Relaxed structures: TiTaSi4

The amount of Ge in TiTaSi4 was varied, by putting it in place of one Si atom (site 3 of 4) in cells of 30, 12 and 6 atoms. In each cell the atoms and the lattice relaxed.

Ge substituting for Si (site 3 of 4) in TiTaSi4 (Amm2), 5% Ge, relaxed in r2SCAN:
30
Lattice="-3.5784 1.7669 -6.8891 -3.5784 1.7669 6.8891 3.5865 7.0841 0" pbc="T T T"
Ta -1.779 5.307 -5.41
Si -3.607 1.793 -3.404
Si -1.795 3.528 -3.395
Si -3.575 5.307 -3.406
Si -0.018 5.279 -3.405
Si -1.772 7.07 -3.394
Ti -3.583 3.537 -1.448
Ti 0.003 3.54 -1.445
Ti -3.567 7.078 -1.448
Ti -0.01 7.078 -1.431
Si -5.366 5.31 -0.866
Si -1.785 5.304 -0.866
Si -1.782 8.849 -0.864
Si -1.791 1.772 -0.843
Si 1.798 5.309 -0.843
Si 0.003 1.776 0.736
Si -3.575 5.307 0.722
Si 0.004 5.305 0.736
Si -3.565 8.849 0.736
Si 0.001 8.85 0.736
Ta -1.793 3.54 1.479
Ta -5.366 3.556 1.464
Ta -1.785 7.059 1.464
Ta 1.796 7.082 1.48
Si -1.8 1.778 3.495
Si -3.554 3.569 3.484
Si -1.777 5.32 3.494
Si 0.035 7.054 3.485
Ge -1.782 8.849 3.497
Ti -3.562 1.77 5.458

Ge substituting for Si (site 3 of 4) in TiTaSi4 (Amm2), 5% Ge, relaxed in PBEsol:
30
Lattice="-3.573 1.7643 -6.8067 -3.573 1.7643 6.8067 3.5817 7.0751 0" pbc="T T T"
Ta -1.778 5.3 -5.356
Si -3.601 1.79 -3.36
Si -3.57 5.3 -3.363
Si -0.017 5.272 -3.361
Si -1.793 3.524 -3.347
Si -1.769 7.06 -3.348
Ti -3.578 3.532 -1.415
Ti 0.003 3.536 -1.411
Ti -3.561 7.068 -1.415
Ti -0.009 7.068 -1.4
Si -1.789 1.769 -0.863
Si -5.357 5.304 -0.884
Si -1.782 5.296 -0.884
Si 1.796 5.302 -0.863
Si -1.779 8.838 -0.881
Si 0.002 1.773 0.742
Si -3.57 5.3 0.73
Si 0.005 5.298 0.742
Si -3.559 8.836 0.743
Si 0.002 8.839 0.743
Ta -5.358 3.551 1.437
Ta -1.781 7.049 1.437
Ta -1.789 3.536 1.451
Ta 1.794 7.073 1.451
Si -3.549 3.564 3.445
Si 0.035 7.046 3.447
Si -1.797 1.776 3.459
Si -1.773 5.312 3.46
Ge -1.779 8.838 3.46
Ti -3.557 1.768 5.407

Ge substituting for Si (site 3 of 4) in TiTaSi4 (Amm2), 12.5% Ge, relaxed in r2SCAN:
12
Lattice="3.5879 -3.5517 0.0004 -3.5879 -3.5517 0.0004 0 1.7767 -6.9164" pbc="T T T"
Si -0.011 -3.552 -6.18
Si 0.011 0 -6.18
Ta -1.794 -1.748 -5.45
Ta 1.794 -1.805 -5.445
Si 0.002 -5.327 -3.421
Ge -1.794 -3.55 -3.407
Si 1.794 -3.552 -3.413
Si -0.002 -1.775 -3.422
Ti 0.025 -3.551 -1.44
Ti -0.025 0.001 -1.44
Si 1.794 -1.771 -0.857
Si -1.794 -1.779 -0.839

Ge substituting for Si (site 3 of 4) in TiTaSi4 (Amm2), 12.5% Ge, relaxed in PBEsol:
12
Lattice="3.5841 -3.546 0.0007 -3.5841 -3.546 0.0007 0 1.7743 -6.8321" pbc="T T T"
Si -0.013 -3.545 -6.09
Si 0.013 0.001 -6.09
Ta 1.792 -1.801 -5.387
Ta -1.792 -1.744 -5.394
Si 0.002 -5.318 -3.375
Ge -1.792 -3.544 -3.36
Si 1.792 -3.546 -3.365
Si -0.002 -1.772 -3.376
Ti 0.028 -3.546 -1.408
Ti -0.028 0 -1.409
Si -1.792 -1.779 -0.855
Si 1.792 -1.765 -0.877

Ge substituting for Si (site 3 of 4) in TiTaSi4 (Amm2), 25% Ge, relaxed in r2SCAN:
6
Lattice="0 -3.5701 0 3.6136 0 0 0 1.7851 6.9351" pbc="T T T"
Si 0 -1.785 0.734
Ta 1.807 0 1.451
Ge 1.807 -1.785 3.514
Si 0 0 3.497
Ti 0 -1.785 5.505
Si 1.807 0 6.105

Ge substituting for Si (site 3 of 4) in TiTaSi4 (Amm2), 25% Ge, relaxed in PBEsol:
6
Lattice="0 -3.568 0 3.6126 0 0 0 1.784 6.8361" pbc="T T T"
Si 0 -1.784 0.74
Ta 1.806 0 1.416
Ge 1.806 -1.784 3.469
Si 0 0 3.451
Ti 0 -1.784 5.443
Si 1.806 0 5.989
